Relaxed structures: LiH2N

The amount of C in LiH2N was varied, by putting it in place of one N atom in cells of 32 and 16 atoms. In each cell the atoms and the lattice relaxed.

LiH2N (I-4), relaxed in r2SCAN (VASP):
{"group": "I-4", "cell": {"a": 4.912, "c": 10.217}, "sites": [["H", "8g", 0.0801, 0.8311, 0.6253], ["H", "8g", 0.1075, 0.2294, 0.8088], ["Li", "2a", 0, 0, 0], ["Li", "2c", 0, 0.5, 0.25], ["Li", "4f", 0, 0.5, 0.0068], ["N", "8g", 0.232, 0.7553, 0.116]]}

C substituting for N in LiH2N (I-4), 12.5% C, spin-polarized, relaxed in r2SCAN (VASP):
32
Lattice="-2.4926 -2.4847 5.1338 2.5007 2.4647 5.1277 -4.97 4.9263 -0.0137" pbc="T T T"
Li -4.93 4.926 0.06
H 0.622 1.223 2.011
H -5.545 3.834 2.017
H -1.324 1.565 2.787
H -3.618 3.027 3.157
C -1.226 1.224 3.836
H -4.506 4.196 3.807
H -0.137 1.035 3.907
N -3.628 3.69 3.935
Li -2.518 -0.031 5.145
Li -2.534 2.447 5.094
Li -2.458 4.904 5.057
Li -4.971 2.512 5.16
Li 0.081 2.513 5.256
H -0.796 -0.396 6.335
H -4.296 0.481 6.32
N -3.74 1.336 6.282
N -1.299 3.533 6.326
N -6.218 3.615 6.322
N 1.281 1.337 6.365
H -4.079 5.322 6.42
H -0.877 4.445 6.503
H -2.028 3.489 7.043
H -3.144 1.239 7.107
Li -0.12 2.352 7.671
Li -4.974 2.472 7.676
H -3.837 4.379 8.316
H -1.114 0.462 8.39
H -2.059 1.609 8.967
H -2.897 3.288 8.999
N -1.144 1.181 9.119
N -3.821 3.711 9.09

C substituting for N in LiH2N (I-4), 12.5% C, spin-polarized, relaxed in PBEsol (VASP):
32
Lattice="-2.4791 -2.474 5.1467 2.4767 2.4423 5.1298 -4.9444 4.9052 -0.0143" pbc="T T T"
Li -4.913 4.905 0.052
H -3.372 1.99 1.425
H 0.589 1.222 2.022
H -5.491 3.824 2.029
H -1.322 1.591 2.779
H -3.622 2.997 3.156
C -1.203 1.212 3.824
H -4.507 4.192 3.811
H -0.103 1.014 3.871
N -3.621 3.678 3.932
Li -2.497 -0.03 5.128
Li -2.524 2.433 5.094
Li -2.444 4.886 5.053
Li -4.946 2.531 5.198
Li 0.056 2.485 5.279
H -4.297 0.453 6.287
N -3.727 1.312 6.283
N -6.189 3.619 6.349
H -0.81 -0.35 6.367
N 1.271 1.305 6.38
N -1.309 3.509 6.354
H -4.055 5.255 6.449
H -3.132 1.183 7.116
H -2.059 3.441 7.063
Li -0.129 2.315 7.682
Li -4.937 2.454 7.699
H -3.795 4.37 8.324
H -1.128 0.421 8.389
H -2.092 1.58 8.962
H -2.84 3.284 9.036
N -1.166 1.151 9.121
N -3.787 3.687 9.099

C substituting for N in LiH2N (I-4), 25% C, spin-polarized, relaxed in r2SCAN (VASP):
16
Lattice="-5.0509 -0.0234 -0.0127 0.0236 4.9506 -0.0071 2.5011 -2.4579 -5.1597" pbc="T T T"
Li 2.459 0.014 -5.161
Li 2.502 2.504 -5.139
Li 0.04 -2.363 -5.044
N -1.333 -1.366 -3.962
N 1.256 1.39 -3.952
H -0.887 -0.447 -3.933
H 0.776 0.492 -3.869
H -1.981 -1.329 -3.171
H -3.177 1.355 -3.149
Li -0.124 2.394 -2.62
H -3.886 -0.905 -2.32
H -1.153 0.504 -1.884
H -2.063 1.704 -1.325
C -3.777 3.692 -1.28
N -1.174 1.228 -1.16
H -2.691 3.493 -1.196

C substituting for N in LiH2N (I-4), 25% C, spin-polarized, relaxed in PBEsol (VASP):
16
Lattice="-5.0191 -0.0191 -0.0162 0.0194 4.9148 -0.0322 2.4836 -2.4159 -5.1441" pbc="T T T"
Li 2.48 2.498 -5.15
Li 0.029 -2.327 -5.018
N 1.246 1.385 -3.955
N -1.327 -1.318 -3.934
H -0.881 -0.389 -3.9
H 0.779 0.469 -3.875
H -2.005 -1.279 -3.155
H -3.155 1.368 -3.144
Li -0.141 2.389 -2.628
H -3.874 -0.853 -2.327
H -1.168 0.496 -1.904
H -2.075 1.709 -1.312
H -2.632 3.466 -1.276
C -3.731 3.673 -1.317
N -1.178 1.219 -1.165
Li -0.011 2.443 -0.023
